Relaxed structures: BaSr2CaSe4

One point defect at a time was put into BaSr2CaSe4: Se vacancy (next to 2 Ba, 1 Ca and 3 Sr); Ca-on-Sr antisite (site 1 of 2); Ca-on-Ba antisite. The perfect cell has 32 atoms. Its lattice was held, and the atoms relaxed.

A neutral Se vacancy (next to 2 Ba, 1 Ca and 3 Sr) in BaSr2CaSe4 (P2/m), 32-atom cell, spin-polarized, relaxed in r2SCAN:
31
Lattice="5.1425 0 7.2806 -7.7101 8.9041 -0.0005 -7.7101 -8.9041 -0.0005" pbc="T T T"
Ba -7.677 -8.837 0.048
Ba -7.677 -4.519 0.048
Ba -7.706 -0.023 0.001
Sr -3.863 2.226 -0.001
Ba -7.706 4.475 0.001
Se -2.572 -4.454 1.907
Se -6.42 -2.246 1.92
Se -10.282 0.002 1.906
Se -2.58 -0.003 1.912
Se -6.418 2.226 1.92
Se -2.58 4.455 1.912
Se -6.42 6.698 1.92
Sr -5.157 -8.859 3.609
Sr -5.157 -4.498 3.609
Ca -9.005 -2.216 3.647
Ca -1.295 -2.236 3.647
Sr -5.138 -0.024 3.641
Ca -8.986 2.226 3.63
Sr -5.138 4.476 3.641
Ca -1.364 2.226 3.687
Se -3.861 -6.678 5.352
Se -7.709 -4.457 5.357
Se -3.85 -2.281 5.369
Se -7.703 -0.004 5.361
Se 0.001 0.005 5.358
Se -3.858 2.226 5.361
Se -7.703 4.456 5.361
Se -3.85 6.733 5.369
Sr -6.372 2.226 7.24
Sr -6.414 -2.232 7.272
Sr 1.296 -2.22 7.272

A neutral Se vacancy (next to 2 Ba, 1 Ca and 3 Sr) in BaSr2CaSe4 (P2/m), 32-atom cell, spin-polarized, relaxed in PBEsol:
31
Lattice="5.0776 0 7.1861 -7.6129 8.7927 -0.0004 -7.6129 -8.7927 -0.0004" pbc="T T T"
Ba -7.6 -8.765 0.013
Ba -7.6 -4.424 0.013
Ba -7.604 -0.015 0.009
Ba -7.604 4.412 0.009
Se -2.551 -4.405 1.877
Se -6.339 -2.223 1.894
Se -10.164 0.009 1.877
Se -2.53 0.012 1.893
Se -6.336 2.198 1.897
Se -2.53 4.385 1.893
Se -6.339 6.619 1.894
Sr -5.069 -4.401 3.588
Ca -8.883 -2.196 3.594
Ca -1.27 -2.2 3.594
Sr -12.682 0.005 3.588
Sr -5.076 -0.018 3.591
Ca -8.873 2.198 3.582
Sr -5.076 4.414 3.591
Ca -1.392 2.198 3.668
Se -3.812 -6.594 5.28
Se -7.613 -4.416 5.269
Se -3.798 -2.239 5.302
Se -7.607 0.003 5.303
Se 0 0.019 5.27
Se -3.817 2.198 5.3
Se -7.607 4.393 5.303
Se -3.798 6.636 5.302
Sr -6.272 2.198 7.129
Sr -6.338 -2.202 7.181
Sr 1.275 -2.194 7.182
Sr 1.263 2.198 7.183

A neutral Ca-on-Sr antisite (site 1 of 2) in BaSr2CaSe4 (P2/m), 32-atom cell, relaxed in r2SCAN:
{"group": "C2/m", "cell": {"a": 15.42, "b": 17.808, "c": 8.914, "beta": 125.24}, "sites": [["Ba", "8j", 0.2494, 0.1247, 0.0003], ["Ca", "2a", 0, 0, 0], ["Ca", "2c", 0, 0, 0.5], ["Ca", "2d", 0, 0.5, 0.5], ["Ca", "4h", 0, 0.2493, 0.5], ["Se", "4i", 0.2461, 0, 0.7367], ["Se", "4i", 0.2483, 0, 0.2577], ["Se", "8j", 0.0045, 0.1223, 0.2574], ["Se", "8j", 0.0046, 0.375, 0.2639], ["Se", "8j", 0.2446, 0.2495, 0.735], ["Sr", "2b", 0, 0.5, 0], ["Sr", "4g", 0, 0.2492, 0], ["Sr", "8j", 0.2493, 0.1246, 0.4985]]}

A neutral Ca-on-Sr antisite (site 1 of 2) in BaSr2CaSe4 (P2/m), 32-atom cell, relaxed in PBEsol:
{"group": "C2/m", "cell": {"a": 15.226, "b": 17.585, "c": 8.799, "beta": 125.25}, "sites": [["Ba", "8j", 0.2494, 0.1247, 0.0003], ["Ca", "2a", 0, 0, 0], ["Ca", "2c", 0, 0, 0.5], ["Ca", "2d", 0, 0.5, 0.5], ["Ca", "4h", 0, 0.249, 0.5], ["Se", "4i", 0.2461, 0, 0.7369], ["Se", "4i", 0.2484, 0, 0.2576], ["Se", "8j", 0.0043, 0.1222, 0.2574], ["Se", "8j", 0.0045, 0.3749, 0.2638], ["Se", "8j", 0.2446, 0.2495, 0.7354], ["Sr", "2b", 0, 0.5, 0], ["Sr", "4g", 0, 0.2492, 0], ["Sr", "8j", 0.2494, 0.1246, 0.4986]]}

A neutral Ca-on-Sr antisite (site 1 of 2) in BaSr2CaSe4 (P2/m), 32-atom cell, relaxed in HSE06:
{"group": "C2/m", "cell": {"a": 15.413, "b": 17.8, "c": 8.907, "beta": 125.25}, "sites": [["Ba", "8j", 0.2494, 0.1247, 0.0003], ["Ca", "2a", 0, 0, 0], ["Ca", "2c", 0, 0, 0.5], ["Ca", "2d", 0, 0.5, 0.5], ["Ca", "4h", 0, 0.2494, 0.5], ["Se", "4i", 0.2463, 0, 0.7372], ["Se", "4i", 0.2483, 0, 0.2574], ["Se", "8j", 0.0043, 0.1223, 0.2571], ["Se", "8j", 0.0044, 0.375, 0.2634], ["Se", "8j", 0.2448, 0.2495, 0.7356], ["Sr", "2b", 0, 0.5, 0], ["Sr", "4g", 0, 0.2492, 0], ["Sr", "8j", 0.2493, 0.1246, 0.4985]]}

A neutral Ca-on-Ba antisite in BaSr2CaSe4 (P2/m), 32-atom cell, relaxed in r2SCAN:
{"group": "C2/m", "cell": {"a": 15.42, "b": 17.808, "c": 8.914, "beta": 125.24}, "sites": [["Ba", "2b", 0, 0.5, 0], ["Ba", "4g", 0, 0.2493, 0], ["Ca", "2a", 0, 0, 0], ["Ca", "8j", 0.2483, 0.1238, 0.4961], ["Se", "4i", 0.244, 0, 0.2523], ["Se", "4i", 0.2457, 0, 0.7376], ["Se", "8j", 0.0042, 0.119, 0.2519], ["Se", "8j", 0.0044, 0.3743, 0.2663], ["Se", "8j", 0.2445, 0.2485, 0.7364], ["Sr", "2c", 0, 0, 0.5], ["Sr", "2d", 0, 0.5, 0.5], ["Sr", "4h", 0, 0.246, 0.5], ["Sr", "8j", 0.2486, 0.1241, 0.0014]]}

A neutral Ca-on-Ba antisite in BaSr2CaSe4 (P2/m), 32-atom cell, relaxed in PBEsol:
{"group": "C2/m", "cell": {"a": 15.226, "b": 17.585, "c": 8.799, "beta": 125.25}, "sites": [["Ba", "2b", 0, 0.5, 0], ["Ba", "4g", 0, 0.2492, 0], ["Ca", "2a", 0, 0, 0], ["Ca", "8j", 0.2485, 0.1239, 0.4964], ["Se", "4i", 0.2442, 0, 0.2526], ["Se", "4i", 0.2458, 0, 0.7377], ["Se", "8j", 0.0042, 0.119, 0.2517], ["Se", "8j", 0.0045, 0.3742, 0.2661], ["Se", "8j", 0.2448, 0.2485, 0.7365], ["Sr", "2c", 0, 0, 0.5], ["Sr", "2d", 0, 0.5, 0.5], ["Sr", "4h", 0, 0.2457, 0.5], ["Sr", "8j", 0.2487, 0.1241, 0.0015]]}

A neutral Ca-on-Ba antisite in BaSr2CaSe4 (P2/m), 32-atom cell, relaxed in HSE06:
{"group": "C2/m", "cell": {"a": 15.413, "b": 17.8, "c": 8.907, "beta": 125.25}, "sites": [["Ba", "2b", 0, 0.5, 0], ["Ba", "4g", 0, 0.2493, 0], ["Ca", "2a", 0, 0, 0], ["Ca", "8j", 0.2483, 0.1238, 0.4962], ["Se", "4i", 0.2441, 0, 0.2521], ["Se", "4i", 0.2458, 0, 0.7381], ["Se", "8j", 0.0041, 0.1192, 0.2518], ["Se", "8j", 0.0043, 0.3744, 0.2657], ["Se", "8j", 0.2447, 0.2485, 0.7368], ["Sr", "2c", 0, 0, 0.5], ["Sr", "2d", 0, 0.5, 0.5], ["Sr", "4h", 0, 0.2463, 0.5], ["Sr", "8j", 0.2486, 0.1241, 0.0013]]}
